Relaxed structures: La5AgSe8

In La5AgSe8, every La atom was replaced by Sc, Y or Nd. Each began in the structure of La5AgSe8, and the atoms and the lattice relaxed within its symmetry.

La5AgSe8 (I-4), relaxed in HSE06 (VASP):
{"group": "I-4", "cell": {"a": 8.997, "c": 9.111}, "sites": [["Ag", "2a", 0, 0, 0], ["La", "2d", 0, 0.5, 0.75], ["La", "8g", 0.1309, 0.7485, 0.3686], ["Se", "8g", 0.0695, 0.6804, 0.0455], ["Se", "8g", 0.0776, 0.8189, 0.6858]]}

La5AgSe8 (I-4), relaxed in PBEsol (VASP):
{"group": "I-4", "cell": {"a": 8.865, "c": 9.017}, "sites": [["Ag", "2a", 0, 0, 0], ["La", "2d", 0, 0.5, 0.75], ["La", "8g", 0.1294, 0.7492, 0.3683], ["Se", "8g", 0.0698, 0.6814, 0.0424], ["Se", "8g", 0.0796, 0.8215, 0.6884]]}

La5AgSe8 (I-4), relaxed in BEEF-vdW (VASP):
{"group": "I-4", "cell": {"a": 9.107, "c": 9.208}, "sites": [["Ag", "2a", 0, 0, 0], ["La", "2d", 0, 0.5, 0.75], ["La", "8g", 0.132, 0.7489, 0.3671], ["Se", "8g", 0.0672, 0.6813, 0.0468], ["Se", "8g", 0.0768, 0.8172, 0.6835]]}

La5AgSe8 (I-4), relaxed in SCAN0 (VASP):
{"group": "I-4", "cell": {"a": 9.007, "c": 9.119}, "sites": [["Ag", "2a", 0, 0, 0], ["La", "2d", 0, 0.5, 0.75], ["La", "8g", 0.1314, 0.7486, 0.3687], ["Se", "8g", 0.0684, 0.682, 0.0465], ["Se", "8g", 0.0767, 0.8183, 0.685]]}

Sc5AgSe8 (I-4), unstable to distortion according to a learned potential, relaxed in PBEsol (VASP):
{"group": "I-4", "cell": {"a": 9.054, "c": 7.712}, "sites": [["Ag", "2a", 0, 0, 0], ["Sc", "2d", 0, 0.5, 0.75], ["Sc", "8g", 0.2345, 0.7346, 0.3773], ["Se", "8g", 0.0449, 0.7715, 0.6405], ["Se", "8g", 0.0525, 0.7183, 0.1038]]}

Sc5AgSe8 (I-4), unstable to distortion according to a learned potential, relaxed in r2SCAN (VASP):
{"group": "I-4", "cell": {"a": 9.201, "c": 7.824}, "sites": [["Ag", "2a", 0, 0, 0], ["Sc", "2d", 0, 0.5, 0.75], ["Sc", "8g", 0.2329, 0.2641, 0.1225], ["Se", "8g", 0.0464, 0.7653, 0.6382], ["Se", "8g", 0.054, 0.724, 0.1083]]}

Sc5AgSe8 (I-4), unstable to distortion according to a learned potential, relaxed in BEEF-vdW (VASP):
{"group": "I-4", "cell": {"a": 9.291, "c": 7.882}, "sites": [["Ag", "2a", 0, 0, 0], ["Sc", "2d", 0, 0.5, 0.75], ["Sc", "8g", 0.2311, 0.2626, 0.1219], ["Se", "8g", 0.0472, 0.7641, 0.6377], ["Se", "8g", 0.0545, 0.7224, 0.1095]]}

Sc5AgSe8 (I-4), unstable to distortion according to a learned potential, relaxed in SCAN0 (VASP):
{"group": "I-4", "cell": {"a": 9.165, "c": 7.789}, "sites": [["Ag", "2a", 0, 0, 0], ["Sc", "2d", 0, 0.5, 0.75], ["Sc", "8g", 0.2336, 0.2633, 0.1243], ["Se", "8g", 0.0468, 0.7647, 0.6376], ["Se", "8g", 0.0542, 0.7234, 0.108]]}

Y5AgSe8 (I-4), relaxed in PBEsol (VASP):
{"group": "I-4", "cell": {"a": 8.535, "c": 8.638}, "sites": [["Ag", "2a", 0, 0, 0], ["Se", "8g", 0.0692, 0.6813, 0.0476], ["Se", "8g", 0.0753, 0.8175, 0.6842], ["Y", "2d", 0, 0.5, 0.75], ["Y", "8g", 0.1302, 0.7476, 0.3676]]}

Y5AgSe8 (I-4), relaxed in SCAN0 (VASP):
{"group": "I-4", "cell": {"a": 8.685, "c": 8.7}, "sites": [["Ag", "2a", 0, 0, 0], ["Se", "8g", 0.0679, 0.6837, 0.0541], ["Se", "8g", 0.0697, 0.8117, 0.6796], ["Y", "2d", 0, 0.5, 0.75], ["Y", "8g", 0.1392, 0.7453, 0.3687]]}
